Crystal record: CoNi3Si2 (P21/m)

The starting structure is that of Ni2Si (Pnma), with 1/4 of the Ni replaced by Co in one ordered arrangement.

PBEsol: plane-wave DFT (VASP), gave the structure
MACE-MPA-0: machine-learned potential, relaxed for itself

Computing times, on virtual CPUs of a shared server
Method | k-points | One run
PBEsol (VASP) | 7×9×5 | 5.4 min on 2 CPUs
MACE-MPA-0 | n/a | under 1 s on 1 CPU
One run is the wall time to compute the 12-atom cell from scratch, at fixed geometry with those k-points, plus any analysis of its bands, orbitals and charges, which differs between methods.

The density of states is a broadened average over interpolated bands, and can be 20% or more from the value at the Fermi level itself. The properties listed below are for a state with no moment on Co or Ni.

Formation energy (eV/atom): PBEsol gives −0.612, MACE-MPA-0 gives −0.524
Volume per atom (Å³): PBEsol gives 10.54, MACE-MPA-0 gives 10.81
Bulk modulus (GPa): MACE-MPA-0 gives 193
Density of states within 0.4 eV of E_F (states/eV per atom): PBEsol gives 0.51

It has no band gap in PBEsol, and the states at the Fermi level are mainly Ni d and Co d.

At 0 K, MACE-MPA-0 finds no imaginary vibration in a supercell of 48 atoms.

The crystal is monoclinic (P21/m). Its primitive cell in POSCAR format:
CoNi3Si2
1.0
4.9478 0 -0.0098
0 3.6512 0
-0.0138 0 7.0028
Si Co Ni
4 2 6
Direct
0.2986 0.25 0.6128
0.7014 0.75 0.3872
0.7828 0.25 0.8831
0.2172 0.75 0.1169
0.4534 0.25 0.2945
0.5466 0.75 0.7055
0.9548 0.25 0.2069
0.0452 0.75 0.7931
0.328 0.25 0.9392
0.672 0.75 0.0608
0.838 0.25 0.5607
0.162 0.75 0.4393